Crystal record: Sc4TiMnNi6 (P-3m1)

Sc4TiMnNi6 was built from Sc2MnNi3 (P63/mmc) by replacing 50% of the Mn by Ti in an ordered pattern.

Method
The geometry is from PBEsol (VASP, 500 eV cutoff) under symmetry constraints. Values from the machine-learned potential MACE-MPA-0 follow a separate relaxation.

Computing times, on virtual CPUs of a shared Intel Xeon server
Method | k-points | One run
PBEsol (VASP) | 8×8×4 | not given
SCAN+rVV10 (VASP) | 8×8×4 | not given
r2SCAN (VASP) | 8×8×4 | not given
MACE-MPA-0 | n/a | 1.1 s on 1 CPU
PBEsol+DMFT (w2dynamics) | 8×8×4 | 8.5 min on 16 CPUs
One run is the wall time to compute the 12-atom cell from scratch, at fixed geometry with those k-points, plus any analysis of its bands, orbitals and charges, which differs between methods. DMFT's k-points and times are for primitive cells, which can have fewer atoms, and one run covers its bands and all the iterations of its loop.

The formation energy's elemental references include antiferromagnetic fcc Mn. The anisotropy is the energy with the spins across an axis, as a mean over such directions, less that with them along it. Here that axis is the crystal's main axis of symmetry. It is the spin-orbit part alone, with no dipolar or shape energy, for a perfectly ordered crystal at 0 K, from the magnetic force theorem on a finer k-mesh than the one listed (in the first method, 15×15×8). In tests on 17 metals, PBEsol gave the measured sign for 16, but came within a factor of two for only 10. The spins were started parallel, and another order may lie lower.

Properties
Property | Method and value
Formation energy (eV/atom) | PBEsol gives −0.429, MACE-MPA-0 gives −0.438
Spin moment per atom (μB) | PBEsol gives 0.25
Volume per atom (Å³) | PBEsol gives 14.02, MACE-MPA-0 gives 14.52
Magnetocrystalline anisotropy (positive for an easy axis), in meV/atom | PBEsol gives −0.045

It has no band gap in PBEsol. Dynamical mean-field theory (PBEsol+DMFT in w2dynamics; U = 6 eV and J = 0.76 eV on Mn d; U = 8.5 eV and J = 0.93 eV on Ni d; U = 3.7 eV and J = 0.57 eV on Ti d) describes the paramagnet at 600 K. Such results depend on U and J. The paramagnet is a metal whose carriers scatter off the localised d electrons of Mn, so no mass enhancement is given. It has unscreened d moments of up to 2.8 μB.

Stability
At 0 K, MACE-MPA-0 finds no imaginary vibration in a supercell of 48 atoms. Its PBEsol energy of mixing from Sc2MnNi3 and Sc2TiNi3 in the P63/mmc structure is +6 meV/atom.

Structure
The crystal is trigonal (P-3m1). Its primitive cell in POSCAR format:
Sc4TiMnNi6
1.0
4.9815 0 0
-2.4907 4.3141 0
0 0 7.8311
Sc Ti Mn Ni
4 1 1 6
Direct
0.3333 0.6667 0.0696
0.6667 0.3333 0.9304
0.6667 0.3333 0.5574
0.3333 0.6667 0.4426
0 0 0
0 0 0.5
0.8294 0.6588 0.2499
0.1706 0.3412 0.7501
0.1706 0.8294 0.7501
0.8294 0.1706 0.2499
0.3412 0.1706 0.2499
0.6588 0.8294 0.7501